Relaxed structures: Mo3VTe8

In Mo3VTe8, one Te atom in 16 (site 2 of 4) was replaced by Sb or Bi. All runs used one cell of 24 atoms, in which the atoms and the lattice relaxed.

Mo3VTe8 (Pmm2), spin-polarized, relaxed in rVV10:
{"group": "Pmm2", "cell": {"a": 3.608, "b": 14.01, "c": 6.275}, "sites": [["Mo", "1a", 0, 0, 0.3343], ["Mo", "1c", 0.5, 0, 0.8342], ["Mo", "1d", 0.5, 0.5, 0.1698], ["Te", "2g", 0, 0.1297, 0.6675], ["Te", "2g", 0, 0.3713, 0.3359], ["Te", "2h", 0.5, 0.1297, 0.1671], ["Te", "2h", 0.5, 0.3741, 0.8287], ["V", "1b", 0, 0.5, 0.6632]]}

Sb substituting for Te (site 2 of 4) in Mo3VTe8 (Pmm2), 1 in 16, spin-polarized, relaxed in rVV10:
24
Lattice="7.241 0 0 -3.6205 0.0002 -6.2948 0 13.7723 -0.0004" pbc="T T T"
Te -1.81 1.779 -5.24
Te 1.81 1.801 -5.245
Mo -1.81 6.887 -5.228
Mo 1.81 6.899 -5.224
Sb -1.81 11.93 -5.241
Te 1.81 11.966 -5.236
Te 0.002 5.097 -4.181
Te 3.619 5.097 -4.181
Te -0.01 8.691 -4.188
Te 3.631 8.691 -4.188
Mo 0.004 13.771 -4.183
Mo 3.617 13.771 -4.183
Te -0.005 1.802 -2.086
Te 3.625 1.802 -2.086
V 0.003 6.896 -2.128
V 3.617 6.896 -2.128
Te 0.004 11.964 -2.093
Te 3.617 11.964 -2.093
Te 1.81 5.14 -1.084
Te 5.431 5.149 -1.081
Te 1.81 8.649 -1.07
Te 5.431 8.644 -1.082
Mo 1.81 13.769 -1.048
Mo 5.431 13.759 -1.043

Bi substituting for Te (site 2 of 4) in Mo3VTe8 (Pmm2), 1 in 16, spin-polarized, relaxed in rVV10:
24
Lattice="7.2428 0 0 -3.6214 0.0046 -6.3007 0 13.8271 -0.0107" pbc="T T T"
Bi -1.811 11.851 -5.266
Te 1.811 12.046 -5.259
Te -1.811 1.79 -5.249
Te 1.811 1.819 -5.249
Mo -1.811 6.917 -5.233
Mo 1.811 6.922 -5.241
Mo 0.002 0.025 -4.187
Mo 3.619 0.025 -4.187
Te 0.002 5.126 -4.187
Te 3.62 5.126 -4.187
Te -0.003 8.711 -4.186
Te 3.624 8.711 -4.186
Te -0.001 1.824 -2.094
Te 3.623 1.824 -2.094
V -0.005 6.918 -2.126
V 3.627 6.918 -2.126
Te 0.001 12.036 -2.109
Te 3.62 12.036 -2.109
Mo 1.811 0.021 -1.057
Mo 5.432 0.008 -1.052
Te 1.811 5.167 -1.085
Te 5.432 5.164 -1.085
Te 1.811 8.665 -1.076
Te 5.432 8.676 -1.083
